Crystal record: Sr2ScO3Cl (P4/nmm)

The starting structure is a calculated one from the Open Quantum Materials Database.

VASP relaxed the cell in HSE06, with PBE PAW potentials (O, Cl, Sc_sv, Sr_sv), a 520 eV cutoff, Gaussian smearing of 0.02 eV, 25% exact exchange screened at 0.2 1/Å, Pulay mixing, and energies, forces and stresses corrected to twice the k-points along each axis by r2SCAN's change. A copy was also relaxed with r2SCAN (VASP).

Computing times, on virtual CPUs of a shared Intel Xeon server
Method | k-points | One run
HSE06 (VASP) | 4×4×1 | 14 min on 16 CPUs
r2SCAN (VASP) | 7×7×2 | 4.6 min on 2 CPUs
HSEsol (VASP) | 4×4×1 | 5.4 min on 16 CPUs
One run is the wall time to compute the 14-atom cell from scratch, at fixed geometry with those k-points, plus any analysis of its bands, orbitals and charges, which differs between methods. Semilocal runs correct the energies, forces and stresses of HSE06 (VASP) for a coarse k-mesh, and a single run's time leaves them out.

The HSE06 k-mesh is coarse, which can put its gap about 0.05 eV off.

The crystal is tetragonal (P4/nmm). Its primitive cell in fractional coordinates:
a, b, c = 4.086, 4.086, 14.177 Å; α, β, γ = 90°, 90°, 90°
O 0.5 0 0.9261
O 0 0.5 0.0739
O 0 0 0.2359
O 0.5 0.5 0.7641
O 0.5 0.5 0.2359
O 0 0 0.7641
Cl 0.5 0 0.5761
Cl 0 0.5 0.4239
Sc 0.5 0 0.7868
Sc 0 0.5 0.2132
Sr 0.5 0 0.095
Sr 0 0.5 0.905
Sr 0.5 0 0.3461
Sr 0 0.5 0.6539

Band gap (eV): HSE06 gives 5.43, r2SCAN gives 4.57
Formation energy (eV/atom): HSE06 gives −3.166, r2SCAN gives −3.348
Volume per atom (Å³): HSE06 gives 16.91, r2SCAN gives 16.88

In HSE06 the gap is indirect; the valence edge is mainly O p; the conduction edge is mainly Sr s and O s.

The measured lattice constant a is 4.08066 Å (Su et al., 2018; one of 2 reports), while HSE06 gives 4.086 Å. The measured lattice constant c is 14.1115 Å (Su et al., 2018; one of 2 reports), while HSE06 gives 14.177 Å. The measured volume per atom is 16.78 Å³ (Su et al., 2018; one of 2 reports), while HSE06 gives 16.91 Å³.

At 0 K, PBEsol in the program VASP finds no imaginary vibration at the zone centre, though the machine-learned potential MACE-MPA-0 finds it unstable, with imaginary vibration in a supercell of 56 atoms (down to 78i cm⁻¹).